Trigonal CdZn5SeTe5 from first principles

This crystal was modelled from CdZn5STe5 (P3m1; itself made from ZnTe by substitution) by replacing S by Se.

How was it computed?
Our DFT code relaxed the cell in PBEsol, with our DFT code's soft PAW datasets, plane waves to 420 eV, Gaussian smearing of 0.02 eV. That geometry also served for the hybrid HSE06@PBE (GPAW). A copy was also relaxed with the machine-learned potential SevenNet-l3i5.

Computing times, on virtual CPUs of a shared Intel Xeon (Granite Rapids) server
Method | k-points | One run
PBEsol (our DFT code) | 7×7×1 | 90 s on 1 CPU
r2SCAN+D3(BJ) (our DFT code) | 7×7×1 | 66 s on 1 CPU
HSE06@PBE (GPAW) | 4×4×1 | not given
SevenNet-l3i5 | n/a | under 1 s on 1 CPU
One run is the wall time to compute the 12-atom cell from scratch, at fixed geometry with those k-points, plus any analysis of its bands, orbitals and charges, which differs between methods.

Spin-orbit coupling is left out of the properties listed below, though the crystal holds Te.

Where are the atoms?
The crystal is trigonal (P3m1). Its primitive cell in POSCAR format:
CdZn5SeTe5
1.0
4.2741 0 0
-2.137 3.7015 0
0 0 21.1991
Se Zn Cd Te
1 5 1 5
Direct
0.3333 0.6667 0.1201
0.3333 0.6667 0.0045
0.6667 0.3333 0.1518
0.6667 0.3333 0.5055
0.3333 0.6667 0.6718
0.6667 0.3333 0.838
0.3333 0.6667 0.3322
0.6667 0.3333 0.2757
0.3333 0.6667 0.4634
0.6667 0.3333 0.6295
0.3333 0.6667 0.7957
0.6667 0.3333 0.9619

Cd has 4 Te at 2.74 to 2.78 Å.

What does the calculation predict?
Property | Method and value
Band gap (eV) | PBEsol gives 0.42, HSE06@PBE gives 1.21
Formation energy (eV/atom) | PBEsol gives −0.408, SevenNet-l3i5 gives −0.486
Volume per atom (Å³) | PBEsol gives 27.95, SevenNet-l3i5 gives 29.73
Bulk modulus (GPa) | SevenNet-l3i5 gives 42
Harmonic-mean electron mass (m_e) | PBEsol gives 0.087
Harmonic-mean hole mass (m_e) | PBEsol gives 0.24

In PBEsol the gap is direct; the valence edge is mainly Te p.

What is known of its stability?
At 0 K, SevenNet-l3i5 finds no imaginary vibration in a supercell of 48 atoms.